Crystal record: GeTi2SnO6 (Fm-3m)

This crystal was derived from PbTi2SnO6 (Fm-3m; itself made from PbTiO3 by substitution) by replacing Pb by Ba, then replacing Ba by Ge.

How was it computed?
The geometry is from PBEsol (ABINIT, 42 Ha cutoff) under symmetry constraints. Single-point runs followed with r2SCAN (VASP). Values from the machine-learned potential SevenNet-l3i5 follow a separate relaxation.

Computing times, on virtual CPUs of a shared server
Method | k-points | One run
PBEsol (ABINIT) | 6×6×6 | 3 min on 8 CPUs
r2SCAN (VASP) | 6×6×6 | not given
SevenNet-l3i5 | n/a | 1.7 s on 1 CPU
One run is the wall time to compute the 10-atom cell from scratch, at fixed geometry with those k-points, plus any analysis of its bands, orbitals and charges, which differs between methods.

A machine-learned potential finds that this structure, once disturbed, distorts and gains at least 171 meV per atom.

Where are the atoms?
data_GeTi2SnO6
_symmetry_space_group_name_H-M 'Fm-3m'
_symmetry_Int_Tables_number 225
_cell_length_a 7.735
_cell_length_b 7.735
_cell_length_c 7.735
_cell_angle_alpha 90
_cell_angle_beta 90
_cell_angle_gamma 90
loop_
_atom_site_label
_atom_site_fract_x
_atom_site_fract_y
_atom_site_fract_z
O1 0 0.25 0.25
Ti1 0.25 0.25 0.25
Sn1 0 0 0.5
Ge1 0 0 0

Ti has 6 O at 1.93 Å.

What does the calculation predict?
Band gap (eV): PBEsol gives 1.28, r2SCAN gives 1.53
Formation energy (eV/atom): PBEsol gives −2.183, SevenNet-l3i5 gives −2.055
Volume per atom (Å³): PBEsol gives 11.57, SevenNet-l3i5 gives 11.99
Bulk modulus (GPa): SevenNet-l3i5 gives 194
Harmonic-mean hole mass (m_e): r2SCAN gives 0.41

In PBEsol the gap is indirect; the valence edge is mainly O p and Sn s; the conduction edge is mainly Ti d.

What is known of its stability?
At 0 K, SevenNet-l3i5 finds it unstable, with imaginary vibration at the zone centre (down to 262i cm⁻¹).